Crystal record: Si3CSe8 (C2)

Si3CSe8 was derived from SiO2 (P1) by replacing 25% of the Si by C in an ordered pattern, then replacing O by Se.

The geometry is from r2SCAN (VASP, 520 eV cutoff) under symmetry constraints. Values from the hybrid HSE06 (VASP) and PBEsol (VASP) follow a separate relaxation.

Computing times, on virtual CPUs of a shared AMD EPYC server
Method | k-points | One run
r2SCAN (VASP) | 4×3×3 | not given
r2SCAN (GPAW) | 4×3×3 | 23 min on 8 CPUs
PBEsol (VASP) | 4×3×3 | not given
r2SCAN+D3(BJ) (GPAW) | 4×3×3 | 20 min on 8 CPUs
DD-PBE0 (VASP) | 3×2×2 | not given
HSE06 (VASP) | 3×2×2 | not given
One run is the wall time to compute the 12-atom cell from scratch, at fixed geometry with those k-points, plus any analysis of its bands, orbitals and charges, which differs between methods. One run of DD-PBE0 (VASP) leaves out the run for its permittivity. Semilocal runs correct the energies, forces and stresses of HSE06 (VASP) for a coarse k-mesh, and a single run's time leaves them out.

The formation energy's elemental references include diamond-cubic C. The HSE06 k-mesh is coarse, which can put its gap about 0.05 eV off.

The crystal is monoclinic (C2). Its primitive cell in POSCAR format:
Si3CSe8
1.0
5.889 0.1277 -0.1691
-1.7166 8.4889 -0.1374
-1.2206 -4.679 7.1864
Se C Si
8 1 3
Direct
0.8554 0.2354 0.1066
0.2749 0.5368 0.9993
0.2517 0.0762 0.2302
0.4676 0.5605 0.468
0.6602 0.0292 0.4917
0.6834 0.7984 0.9523
0.9676 0.7262 0.3023
0.0797 0.9219 0.7931
0.9676 0.0091 0.0194
0.1645 0.5082 0.2274
0.4676 0.8614 0.1672
0.7707 0.8012 0.5203

Band gap (eV): r2SCAN gives 1.82, HSE06 gives 2.53, PBEsol gives 1.45
Formation energy (eV/atom): r2SCAN gives −0.121, HSE06 gives −0.128, PBEsol gives −0.050
Volume per atom (Å³): r2SCAN gives 29.50, HSE06 gives 29.41, PBEsol gives 28.74
Mean static permittivity: PBEsol gives 7.7
Bulk modulus (GPa): r2SCAN gives 20, PBEsol gives 17
Harmonic-mean electron mass (m_e): r2SCAN gives 0.922, HSE06 gives 0.841, PBEsol gives 0.823

In r2SCAN the gap is indirect; the valence edge is mainly Se p. The machine-learned potential SevenNet-0+D3(BJ) has no result, as it relaxes the crystal to another structure.

At 0 K, PBEsol finds no imaginary vibration at the zone centre.